Relaxed structures: Tl5Cl2Br3

In Tl5Cl2Br3, a fraction x of the Tl atoms was replaced by In. Every composition used one cell of 10 atoms with 5 of these sites, and the atoms and the lattice relaxed.

Tl5Cl2Br3 (C2/m), relaxed in PBEsol (our DFT code):
{"group": "C2/m", "cell": {"a": 15.171, "b": 4.577, "c": 11.173, "beta": 119.45}, "sites": [["Br", "2c", 0, 0, 0.5], ["Br", "4i", 0.207, 0, 0.2997], ["Cl", "4i", 0.0976, 0.5, 0.9047], ["Tl", "2a", 0, 0, 0], ["Tl", "4i", 0.0973, 0.5, 0.3917], ["Tl", "4i", 0.1969, 0, 0.811]]}

Tl5Cl2Br3 (C2/m), relaxed in BEEF-vdW (VASP):
{"group": "C2/m", "cell": {"a": 15.932, "b": 4.806, "c": 11.776, "beta": 119.52}, "sites": [["Br", "2c", 0, 0, 0.5], ["Br", "4i", 0.205, 0, 0.2988], ["Cl", "4i", 0.0983, 0.5, 0.9037], ["Tl", "2a", 0, 0, 0], ["Tl", "4i", 0.0974, 0.5, 0.3931], ["Tl", "4i", 0.198, 0, 0.8101]]}

Tl5Cl2Br3 (C2/m), relaxed in r2SCAN+rVV10 (our DFT code):
{"group": "C2/m", "cell": {"a": 15.278, "b": 4.616, "c": 11.154, "beta": 119.22}, "sites": [["Br", "2c", 0, 0, 0.5], ["Br", "4i", 0.2088, 0, 0.2995], ["Cl", "4i", 0.097, 0.5, 0.9061], ["Tl", "2a", 0, 0, 0], ["Tl", "4i", 0.0973, 0.5, 0.39], ["Tl", "4i", 0.1959, 0, 0.8126]]}

Tl5Cl2Br3 (C2/m), relaxed in optB88-vdW (CP2K):
{"group": "C2/m", "cell": {"a": 15.519, "b": 4.683, "c": 11.442, "beta": 119.48}, "sites": [["Br", "2c", 0, 0, 0.5], ["Br", "4i", 0.2075, 0, 0.2992], ["Cl", "4i", 0.0975, 0.5, 0.9053], ["Tl", "2a", 0, 0, 0], ["Tl", "4i", 0.0972, 0.5, 0.3908], ["Tl", "4i", 0.1963, 0, 0.8119]]}

Tl3In2Cl2Br3 (Cm), relaxed in PBEsol (our DFT code):
{"group": "Cm", "cell": {"a": 15.115, "b": 4.561, "c": 11.115, "beta": 119.41}, "sites": [["Br", "2a", 0.21, 0, 0.3014], ["Br", "2a", 0.294, 0.5, 0.6995], ["Br", "2a", 0.4976, 0.5, 0.4984], ["Cl", "2a", 0.0975, 0.5, 0.9052], ["Cl", "2a", 0.4016, 0, 0.0961], ["In", "2a", 0.3019, 0.5, 0.1875], ["In", "2a", 0.4036, 0, 0.6091], ["Tl", "2a", 0, 0, 0.0015], ["Tl", "2a", 0.0972, 0.5, 0.3914], ["Tl", "2a", 0.1966, 0, 0.8098]]}

Tl3In2Cl2Br3 (Cm), relaxed in r2SCAN+rVV10 (our DFT code):
{"group": "Cm", "cell": {"a": 15.251, "b": 4.608, "c": 11.086, "beta": 119.14}, "sites": [["Br", "2a", 0.0022, 0, 0.5019], ["Br", "2a", 0.2082, 0, 0.3003], ["Br", "2a", 0.2879, 0.5, 0.6982], ["Cl", "2a", 0.0975, 0.5, 0.9057], ["Cl", "2a", 0.4028, 0, 0.0928], ["In", "2a", 0.0966, 0.5, 0.3895], ["In", "2a", 0.1971, 0, 0.8137], ["Tl", "2a", 0.0001, 0, 0.9989], ["Tl", "2a", 0.3045, 0.5, 0.1883], ["Tl", "2a", 0.4031, 0, 0.6107]]}

Tl3In2Cl2Br3 (Cm), relaxed in optB88-vdW (CP2K):
{"group": "Cm", "cell": {"a": 15.466, "b": 4.667, "c": 11.392, "beta": 119.44}, "sites": [["Br", "2a", 0.0025, 0, 0.5015], ["Br", "2a", 0.2064, 0, 0.3001], ["Br", "2a", 0.2896, 0.5, 0.699], ["Cl", "2a", 0.0983, 0.5, 0.9046], ["Cl", "2a", 0.4023, 0, 0.0944], ["In", "2a", 0.0965, 0.5, 0.3901], ["In", "2a", 0.1976, 0, 0.8128], ["Tl", "2a", 0.3038, 0.5, 0.1892], ["Tl", "2a", 0.4031, 0, 0.6095], ["Tl", "2a", 0.4999, 0.5, 0.9988]]}

Tl2In3Cl2Br3 (Cm), relaxed in PBEsol (our DFT code):
{"group": "Cm", "cell": {"a": 15.083, "b": 4.563, "c": 11.045, "beta": 119.24}, "sites": [["Br", "2a", 0.2102, 0, 0.2998], ["Br", "2a", 0.2942, 0.5, 0.7014], ["Br", "2a", 0.4976, 0.5, 0.4981], ["Cl", "2a", 0.096, 0.5, 0.9068], ["Cl", "2a", 0.4028, 0, 0.0945], ["In", "2a", 0.3031, 0.5, 0.1865], ["In", "2a", 0.4027, 0, 0.6088], ["In", "2a", 0.4999, 0.5, 0.0016], ["Tl", "2a", 0.0982, 0.5, 0.3916], ["Tl", "2a", 0.1953, 0, 0.8109]]}

Tl2In3Cl2Br3 (Cm), relaxed in BEEF-vdW (VASP):
{"group": "Cm", "cell": {"a": 15.834, "b": 4.779, "c": 11.688, "beta": 119.49}, "sites": [["Br", "2a", 0.2074, 0, 0.2988], ["Br", "2a", 0.2964, 0.5, 0.7017], ["Br", "2a", 0.498, 0.5, 0.4988], ["Cl", "2a", 0.0973, 0.5, 0.9053], ["Cl", "2a", 0.4022, 0, 0.096], ["In", "2a", 0.3019, 0.5, 0.1894], ["In", "2a", 0.4023, 0, 0.6066], ["In", "2a", 0.4998, 0.5, 0.0003], ["Tl", "2a", 0.0975, 0.5, 0.3926], ["Tl", "2a", 0.1973, 0, 0.8105]]}

Tl2In3Cl2Br3 (Cm), relaxed in r2SCAN+rVV10 (our DFT code):
{"group": "Cm", "cell": {"a": 15.246, "b": 4.633, "c": 10.917, "beta": 118.62}, "sites": [["Br", "2a", 0.2138, 0, 0.3014], ["Br", "2a", 0.2915, 0.5, 0.7017], ["Br", "2a", 0.4979, 0.5, 0.4973], ["Cl", "2a", 0.0957, 0.5, 0.9098], ["Cl", "2a", 0.4034, 0, 0.0917], ["In", "2a", 0.3041, 0.5, 0.1849], ["In", "2a", 0.4028, 0, 0.6107], ["In", "2a", 0.4991, 0.5, 0.0008], ["Tl", "2a", 0.098, 0.5, 0.3886], ["Tl", "2a", 0.1938, 0, 0.8132]]}

Tl2In3Cl2Br3 (Cm), relaxed in optB88-vdW (CP2K):
{"group": "Cm", "cell": {"a": 15.435, "b": 4.665, "c": 11.352, "beta": 119.39}, "sites": [["Br", "2a", 0.0024, 0, 0.5017], ["Br", "2a", 0.2058, 0, 0.2982], ["Br", "2a", 0.2898, 0.5, 0.7008], ["Cl", "2a", 0.0971, 0.5, 0.9057], ["Cl", "2a", 0.4038, 0, 0.0933], ["In", "2a", 0.0001, 0, 0.9986], ["In", "2a", 0.0971, 0.5, 0.3906], ["In", "2a", 0.1969, 0, 0.8137], ["Tl", "2a", 0.3047, 0.5, 0.1882], ["Tl", "2a", 0.4022, 0, 0.6091]]}

TlIn4Cl2Br3 (C2/m), unstable to distortion according to a learned potential, relaxed in PBEsol (our DFT code):
{"group": "C2/m", "cell": {"a": 15.088, "b": 4.541, "c": 11.042, "beta": 119.39}, "sites": [["Br", "2c", 0, 0, 0.5], ["Br", "4i", 0.2091, 0, 0.3022], ["Cl", "4i", 0.0981, 0.5, 0.904], ["In", "4i", 0.0962, 0.5, 0.3906], ["In", "4i", 0.198, 0, 0.8114], ["Tl", "2a", 0, 0, 0]]}

TlIn4Cl2Br3 (C2/m), unstable to distortion according to a learned potential, relaxed in r2SCAN+rVV10 (our DFT code):
{"group": "C2/m", "cell": {"a": 15.284, "b": 4.595, "c": 10.972, "beta": 119.05}, "sites": [["Br", "2c", 0, 0, 0.5], ["Br", "4i", 0.2118, 0, 0.3021], ["Cl", "4i", 0.0973, 0.5, 0.9063], ["In", "4i", 0.096, 0.5, 0.3889], ["In", "4i", 0.1977, 0, 0.8138], ["Tl", "2a", 0, 0, 0]]}

TlIn4Cl2Br3 (C2/m), unstable to distortion according to a learned potential, relaxed in optB88-vdW (CP2K):
{"group": "C2/m", "cell": {"a": 15.429, "b": 4.649, "c": 11.341, "beta": 119.44}, "sites": [["Br", "2c", 0, 0, 0.5], ["Br", "4i", 0.2091, 0, 0.3019], ["Cl", "4i", 0.0985, 0.5, 0.9048], ["In", "4i", 0.0963, 0.5, 0.3901], ["In", "4i", 0.1976, 0, 0.8117], ["Tl", "2a", 0, 0, 0]]}

In5Cl2Br3 (C2/m), unstable to distortion according to a learned potential, relaxed in PBEsol (our DFT code):
{"group": "C2/m", "cell": {"a": 15.074, "b": 4.545, "c": 10.936, "beta": 119.14}, "sites": [["Br", "2c", 0, 0, 0.5], ["Br", "4i", 0.2094, 0, 0.3003], ["Cl", "4i", 0.0964, 0.5, 0.9056], ["In", "2a", 0, 0, 0], ["In", "4i", 0.0973, 0.5, 0.3908], ["In", "4i", 0.1968, 0, 0.8128]]}

In5Cl2Br3 (C2/m), unstable to distortion according to a learned potential, relaxed in BEEF-vdW (VASP):
{"group": "C2/m", "cell": {"a": 15.778, "b": 4.757, "c": 11.628, "beta": 119.5}, "sites": [["Br", "2c", 0, 0, 0.5], ["Br", "4i", 0.2065, 0, 0.2998], ["Cl", "4i", 0.098, 0.5, 0.9047], ["In", "2a", 0, 0, 0], ["In", "4i", 0.0973, 0.5, 0.3931], ["In", "4i", 0.1981, 0, 0.8107]]}

In5Cl2Br3 (C2/m), unstable to distortion according to a learned potential, relaxed in optB88-vdW (CP2K):
{"group": "C2/m", "cell": {"a": 15.402, "b": 4.645, "c": 11.306, "beta": 119.4}, "sites": [["Br", "2c", 0, 0, 0.5], ["Br", "4i", 0.2087, 0, 0.3001], ["Cl", "4i", 0.0971, 0.5, 0.9058], ["In", "2a", 0, 0, 0], ["In", "4i", 0.0972, 0.5, 0.3911], ["In", "4i", 0.1967, 0, 0.8123]]}
